Relaxed structures: V3PO7

The outermost plane of V on both faces of a (11-20) film of V3PO7 was replaced by Ti, Mn or Fe. The film has 22 atoms in its cell. They relaxed, at the in-plane lattice that an earlier step gave it.

A (11-20) film of V3PO7, about 8 Å thick (on the ordered crystal's own axes), spin-polarized, relaxed in PBEsol:
22
Lattice="5.1566 -0.0001 0 -2.164 6.1106 0 0 0 20.0435" pbc="T T F"
O 3.846 3.677 6.489
O 1.703 1.109 6.684
V -0.003 2.401 6.846
O 1.571 5.667 7.308
P 2.716 0.634 7.746
V 2.633 3.963 7.779
O 3.64 1.915 8.114
O 0.907 3.142 8.257
O 2.015 0.294 9.057
O 3.565 4.144 9.43
V -0.311 2.758 9.676
V -1.393 5.813 10.367
O 4.647 1.089 10.614
O 0.933 3.349 10.986
O 1.989 0.087 11.787
O 2.558 4.97 11.929
V 3.715 0.908 12.264
P 1.634 3.689 12.297
O 2.653 2.612 12.735
V -1.085 5.457 13.197
O 0.621 4.164 13.36
O 4.928 0.621 13.555

A (11-20) film of V3PO7, about 8 Å thick (on the ordered crystal's own axes), with Ti for the outermost V, spin-polarized, relaxed in PBEsol:
22
Lattice="5.1566 -0.0001 0 -2.164 6.1106 0 0 0 20.0684" pbc="T T F"
O -0.357 2.286 5.418
O 1.607 0.745 6.923
Ti -0.067 1.767 6.911
O 3.937 0.049 7.635
P 2.655 0.87 8.026
O 3.32 2.329 7.992
O 0.69 3.192 8.024
V 2.312 4.213 8.043
O 2.129 0.596 9.413
V -0.453 3.05 9.512
O 3.516 4.497 9.502
O 4.598 1.442 10.567
V -1.535 6.106 10.556
O 1.047 3.651 10.656
O 1.772 0.137 12.044
V 3.394 1.157 12.026
P 1.573 3.925 12.042
O 2.238 5.384 12.076
O 2.854 3.104 12.433
O 0.525 3.8 13.145
Ti -1.149 4.822 13.157
O -1.439 5.341 14.651

A (11-20) film of V3PO7, about 8 Å thick (on the ordered crystal's own axes), with Mn for the outermost V, spin-polarized, relaxed in PBEsol:
22
Lattice="5.1566 -0.0001 0 -2.164 6.1106 0 0 0 20.0684" pbc="T T F"
O 3.727 3.8 6.62
O 1.751 1.086 6.653
Mn 0.063 2.33 6.775
O 1.525 5.611 7.381
P 2.707 0.646 7.775
V 2.594 4.03 7.852
O 3.675 1.864 8.13
O 1.001 3.123 8.341
O 1.937 0.334 9.053
O 3.589 4.142 9.471
V -0.286 2.738 9.648
V -1.368 5.793 10.42
O 4.671 1.087 10.597
O 0.855 3.389 11.016
O 2.083 0.067 11.727
O 2.593 4.92 11.938
V 3.676 0.974 12.216
P 1.625 3.701 12.293
O 2.607 2.556 12.688
Mn -1.019 5.385 13.293
O 4.809 0.745 13.449
O 0.669 4.141 13.416
